Relaxed structures: Sr2Pd4PSb3

In Sr2Pd4PSb3, one Sb atom in 12 (4-fold site) was replaced by Cd, Sn or Bi. All runs used one cell of 40 atoms, in which the atoms and the lattice relaxed.

Cd substituting for Sb (4-fold site) in Sr2Pd4PSb3 (P-4m2), 1 in 12, relaxed in r2SCAN:
{"group": "I-4m2", "cell": {"a": 9.214, "c": 20.919}, "sites": [["Cd", "2c", 0, 0.5, 0.25], ["P", "8h", 0.2426, 0.2574, 0.25], ["Pd", "2a", 0, 0, 0], ["Pd", "2b", 0, 0, 0.5], ["Pd", "4f", 0, 0.5, 0.5008], ["Pd", "8g", 0.2498, 0.2498, 0], ["Pd", "8i", 0, 0.2481, 0.1925], ["Pd", "8i", 0, 0.2507, 0.6933], ["Sb", "2d", 0, 0.5, 0.75], ["Sb", "4e", 0, 0, 0.2522], ["Sb", "8i", 0, 0.2499, 0.566], ["Sb", "8i", 0, 0.2509, 0.0661], ["Sr", "8i", 0, 0.2484, 0.3729], ["Sr", "8i", 0, 0.2496, 0.8715]]}

Cd substituting for Sb (4-fold site) in Sr2Pd4PSb3 (P-4m2), 1 in 12, relaxed in PBEsol:
{"group": "I-4m2", "cell": {"a": 9.1, "c": 20.831}, "sites": [["Cd", "2c", 0, 0.5, 0.25], ["P", "8h", 0.2442, 0.2558, 0.25], ["Pd", "2a", 0, 0, 0], ["Pd", "2b", 0, 0, 0.5], ["Pd", "4f", 0, 0.5, 0.5007], ["Pd", "8g", 0.2495, 0.2495, 0], ["Pd", "8i", 0, 0.2476, 0.1922], ["Pd", "8i", 0, 0.2508, 0.6923], ["Sb", "2d", 0, 0.5, 0.75], ["Sb", "4e", 0, 0, 0.2522], ["Sb", "8i", 0, 0.2496, 0.5662], ["Sb", "8i", 0, 0.2508, 0.0665], ["Sr", "8i", 0, 0.2492, 0.3727], ["Sr", "8i", 0, 0.2497, 0.8717]]}

Sn substituting for Sb (4-fold site) in Sr2Pd4PSb3 (P-4m2), 1 in 12, relaxed in r2SCAN:
{"group": "I-4m2", "cell": {"a": 9.192, "c": 21.062}, "sites": [["P", "8h", 0.2466, 0.2534, 0.25], ["Pd", "2a", 0, 0, 0], ["Pd", "2b", 0, 0, 0.5], ["Pd", "4f", 0, 0.5, 0.5008], ["Pd", "8g", 0.2496, 0.2496, 0.5], ["Pd", "8i", 0, 0.2499, 0.6929], ["Pd", "8i", 0, 0.2508, 0.1918], ["Sb", "2d", 0, 0.5, 0.75], ["Sb", "4e", 0, 0, 0.2501], ["Sb", "8i", 0, 0.2498, 0.5665], ["Sb", "8i", 0, 0.2506, 0.0658], ["Sn", "2c", 0, 0.5, 0.25], ["Sr", "8i", 0, 0.2488, 0.373], ["Sr", "8i", 0, 0.2501, 0.8721]]}

Sn substituting for Sb (4-fold site) in Sr2Pd4PSb3 (P-4m2), 1 in 12, relaxed in PBEsol:
{"group": "I-4m2", "cell": {"a": 9.081, "c": 20.968}, "sites": [["P", "8h", 0.2474, 0.2526, 0.25], ["Pd", "2a", 0, 0, 0], ["Pd", "2b", 0, 0, 0.5], ["Pd", "4f", 0, 0.5, 0.5007], ["Pd", "8g", 0.2495, 0.2495, 0.5], ["Pd", "8i", 0, 0.25, 0.6921], ["Pd", "8i", 0, 0.2503, 0.1912], ["Sb", "2d", 0, 0.5, 0.75], ["Sb", "4e", 0, 0, 0.2502], ["Sb", "8i", 0, 0.2498, 0.5667], ["Sb", "8i", 0, 0.2505, 0.0661], ["Sn", "2c", 0, 0.5, 0.25], ["Sr", "8i", 0, 0.2491, 0.3729], ["Sr", "8i", 0, 0.25, 0.8722]]}

Bi substituting for Sb (4-fold site) in Sr2Pd4PSb3 (P-4m2), 1 in 12, relaxed in r2SCAN:
{"group": "I-4m2", "cell": {"a": 9.217, "c": 21.075}, "sites": [["Bi", "2c", 0, 0.5, 0.25], ["P", "8h", 0.2497, 0.2503, 0.25], ["Pd", "2a", 0, 0, 0], ["Pd", "2b", 0, 0, 0.5], ["Pd", "4f", 0, 0.5, 0], ["Pd", "8g", 0.2497, 0.2497, 0.5], ["Pd", "8i", 0, 0.2433, 0.1908], ["Pd", "8i", 0, 0.2502, 0.6925], ["Sb", "2d", 0, 0.5, 0.75], ["Sb", "4e", 0, 0, 0.2514], ["Sb", "8i", 0, 0.2498, 0.0655], ["Sb", "8i", 0, 0.2502, 0.5661], ["Sr", "8i", 0, 0.2487, 0.3738], ["Sr", "8i", 0, 0.2503, 0.8726]]}

Bi substituting for Sb (4-fold site) in Sr2Pd4PSb3 (P-4m2), 1 in 12, relaxed in PBEsol:
{"group": "I-4m2", "cell": {"a": 9.108, "c": 20.973}, "sites": [["Bi", "2c", 0, 0.5, 0.25], ["P", "8h", 0.2498, 0.2502, 0.75], ["Pd", "2a", 0, 0, 0], ["Pd", "2b", 0, 0, 0.5], ["Pd", "4f", 0, 0.5, 0], ["Pd", "8g", 0.2497, 0.2497, 0.5], ["Pd", "8i", 0, 0.2434, 0.1902], ["Pd", "8i", 0, 0.2504, 0.6917], ["Sb", "2d", 0, 0.5, 0.75], ["Sb", "4e", 0, 0, 0.2515], ["Sb", "8i", 0, 0.2498, 0.0657], ["Sb", "8i", 0, 0.2502, 0.5663], ["Sr", "8i", 0, 0.2488, 0.3738], ["Sr", "8i", 0, 0.2502, 0.8726]]}
